Trigonal Pr2PdZnO6 from first principles

This crystal was built from La2PdZnO6 (R-3) by replacing La by Pr.

We optimised the atoms and lattice with plane-wave PBEsol in VASP, keeping the symmetry. For comparison we relaxed it with the machine-learned potential MACE-MPA-0 and r2SCAN (VASP).

Computing times, on virtual CPUs of a shared Intel Xeon server
Method | k-points | One run
PBEsol (VASP) | 5×5×5 | 7.3 min on 2 CPUs
r2SCAN (VASP) | 5×5×5 | 9 min on 16 CPUs
MACE-MPA-0 | n/a | under 1 s on 1 CPU
One run is the wall time to compute the 10-atom cell from scratch, at fixed geometry with those k-points, plus any analysis of its bands, orbitals and charges, which differs between methods.

PBEsol often misses the gap of magnetic compounds like this one. PBEsol: Without U the 4f levels lie too near the Fermi level. r2SCAN: Without U the 4f levels lie too near the Fermi level. The spins were started parallel, and another order may lie lower.

{"space_group": "R-3 (No. 148, hexagonal axes)", "abc_angstrom": [5.634, 5.634, 12.982], "angles": [90, 90, 120], "sites": [["O", "18f", 0.0066, 0.4036, 0.2517], ["Zn", "3a", 0, 0, 0], ["Pd", "3b", 0, 0, 0.5], ["Pr", "6c", 0, 0, 0.2539]]}

Pr has 3 O at 2.26 Å; Zn has 6 O at 2.05 Å; Pd has 6 O at 2.02 Å.

At 0 K, MACE-MPA-0 finds it unstable, with imaginary vibration at the zone centre (down to 41i cm⁻¹).

Property | Method and value
Formation energy (eV/atom) | PBEsol gives −2.204, MACE-MPA-0 gives −2.228, r2SCAN gives −2.421
Spin moment per atom (μB) | PBEsol gives 0.40, r2SCAN gives 0.40
Volume per atom (Å³) | PBEsol gives 11.89, MACE-MPA-0 gives 12.57, r2SCAN gives 12.08

It has no band gap in PBEsol.